Cubic W4Ta7Mo5 from first principles

W4Ta7Mo5 was built from WMo3 (Fm-3m) by replacing 58.3% of the Mo by Ta in an ordered pattern.

Method
The geometry is from r2SCAN (VASP, 450 eV cutoff) under symmetry constraints. Values from PBEsol (GPAW) and the machine-learned potential PET-OMat-S follow a separate relaxation.

Computing times, on virtual CPUs of a shared AMD EPYC server
Method | k-points | One run
r2SCAN (VASP) | 5×5×5 | not given
PBEsol (GPAW) | 5×5×5 | 3.6 min on 4 CPUs
MS2 (VASP) | 5×5×5 | not given
MS-PBEl (VASP) | 5×5×5 | not given
PET-OMat-S | n/a | under 1 s on 1 CPU
One run is the wall time to compute the 16-atom cell from scratch, at fixed geometry with those k-points, plus any analysis of its bands, orbitals and charges, which differs between methods.

Optical values are for the mean permittivity over polarisations, from direct transitions, broadened by 0.1 eV or more, and lack excitons, local fields and phonons. They have a k-mesh of their own (8×8×8), which can leave them a few per cent off. Free electrons have Gaussian fillings of 0.2 eV here, and an assumed damping of 0.1 eV. In tests on known metals, the reflectance of orange or red light was typically 5 points off, but up to 30 in coloured ones such as copper and gold.

Structure
data_W4Ta7Mo5
_symmetry_space_group_name_H-M 'P-43m'
_symmetry_Int_Tables_number 215
_cell_length_a 6.432
_cell_length_b 6.432
_cell_length_c 6.432
_cell_angle_alpha 90
_cell_angle_beta 90
_cell_angle_gamma 90
loop_
_atom_site_label
_atom_site_fract_x
_atom_site_fract_y
_atom_site_fract_z
Mo1 0.2512 0.2512 0.7488
Ta1 0 0.5 0.5
Ta2 0 0 0
Ta3 0 0 0.5
Mo2 0.5 0.5 0.5
W1 0.2519 0.2519 0.2519

Stability
At 0 K, PET-OMat-S finds no imaginary vibration at the zone centre. Its r2SCAN energy of mixing from WMo3 and WTa3 in the Fm-3m structure is −122 meV/atom.

Properties
Formation energy (eV/atom): r2SCAN gives −0.143, PBEsol gives −0.140, PET-OMat-S gives −0.127
Volume per atom (Å³): r2SCAN gives 16.63, PBEsol gives 16.30, PET-OMat-S gives 16.82
Reflectance at 589 nm (%): r2SCAN gives 51.0, PBEsol gives 51.9
Refractive index at 589 nm: r2SCAN gives 3.08, PBEsol gives 2.84

It has no band gap in r2SCAN, and the states at the Fermi level are mainly Mo d, Ta d and W d. In VASP, PBEsol gives a refractive index at 589 nm of 3.20 (while in GPAW it gives 2.84).